Crystal record: LaAlCO (R-3m)

This crystal was derived from ScAlCO (R-3m) by replacing Sc by La.

Method
We optimised the atoms and lattice with plane-wave HSE06 in our DFT code, keeping the symmetry. We then ran rSCAN (VASP) on the result. For comparison we relaxed it with r2SCAN (our DFT code) and the machine-learned potential SevenNet-l3i5+D3(BJ).

Computing times, on virtual CPUs of a shared AMD EPYC server
Method | k-points | One run
HSE06 (our DFT code) | 8×8×8 | 60 s on 6 CPUs
r2SCAN (our DFT code) | 8×8×8 | 45 s on 1 CPU
rSCAN (VASP) | 8×8×8 | not given
RS-DDH (our DFT code) | 5×5×5 | 56 s on 2 CPUs
SevenNet-l3i5+D3(BJ) | n/a | under 1 s on 1 CPU
One run is the wall time to compute the 8-atom cell from scratch, at fixed geometry with those k-points, plus any analysis of its bands, orbitals and charges, which differs between methods. One run of RS-DDH (our DFT code) leaves out the run for its permittivity.

The formation energy's elemental references include diamond-cubic C.

Structure
The crystal is trigonal (R-3m). Its primitive cell in POSCAR format:
LaAlCO
1.0
-3.6575 0 0
1.8288 -3.1675 0
1.8288 1.0558 10.5592
C O Al La
2 2 2 2
Direct
0.2246 0.1123 0.3369
0.7754 0.8877 0.6631
0.5972 0.2986 0.8957
0.4028 0.7014 0.1043
0.4839 0.242 0.7259
0.5161 0.758 0.2741
0 0 0
0 0.5 0.5

Properties
Property | Method and value
Band gap (eV) | HSE06 gives 0.99, r2SCAN gives 0.60, rSCAN gives 0.62
Formation energy (eV/atom) | HSE06 gives −1.519, r2SCAN gives −1.628, SevenNet-l3i5+D3(BJ) gives −1.523
Volume per atom (Å³) | HSE06 gives 15.29, r2SCAN gives 15.42, SevenNet-l3i5+D3(BJ) gives 14.95
Bulk modulus (GPa) | SevenNet-l3i5+D3(BJ) gives 130
Harmonic-mean electron mass (m_e) | r2SCAN gives 0.383
Harmonic-mean hole mass (m_e) | r2SCAN gives 0.84

In HSE06 the gap is direct. Local-orbital WC in the program SIESTA disagrees on the band gap, giving 0.30 eV. PBEsol in our DFT code disagrees on the band gap, giving 0.34 eV.

Stability
At 0 K, PBEsol in our DFT code finds it unstable, with imaginary vibration at the zone centre (down to 76i cm⁻¹).